Computed properties of YGa4N5 (Immm)

This crystal was derived from YSc4N5 (Immm; itself made from ScN by substitution) by replacing Sc by Ga.

Quantum ESPRESSO relaxed the cell in PBE, with GBRV 1.5 ultrasoft PBE pseudopotentials, cutoffs of 50 Ry for the orbitals and 400 Ry for the density, and Gaussian smearing of 0.02 eV. A copy was also relaxed with the machine-learned potential MACE-MPA-0+D3(BJ).

Computing times, on virtual CPUs of a shared server
Method | k-points | One run
PBE (Quantum ESPRESSO) | 8×8×8 | 3.3 min on 8 CPUs
MACE-MPA-0+D3(BJ) | n/a | under 1 s on 1 CPU
One run is the wall time to compute the 10-atom cell from scratch, at fixed geometry with those k-points, plus any analysis of its bands, orbitals and charges, which differs between methods.

A machine-learned potential finds that this structure, once disturbed, distorts and gains at least 351 meV per atom.

Orthorhombic, Immm (No. 71), with a = 3.094 Å, b = 4.561 Å, c = 15.428 Å
N 4j (1/2, 0, 0.1133), 2d (0, 1/2, 0), 4j (0, 1/2, 0.1979)
Ga 4i (0, 0, 0.3946), 4i (0, 0, 0.2017)
Y 2a (0, 0, 0)

Y has 6 N at 2.28 to 2.33 Å; Ga has 6 N at 2.06 to 2.28 Å.

Property | PBE | MACE-MPA-0+D3(BJ)
Band gap (eV) | 0.40 | n/a
Formation energy (eV/atom) | −0.243 | −0.443
Volume per atom (Å³) | 10.89 | 10.63
Harmonic-mean electron mass (m_e) | 0.383 | n/a
Harmonic-mean hole mass (m_e) | 0.30 | n/a

In PBE the gap is indirect; the valence edge is mainly N p; the conduction edge is mainly Ga s.

At 0 K, MACE-MPA-0+D3(BJ) finds it unstable, with imaginary vibration at the zone centre (down to 258i cm⁻¹).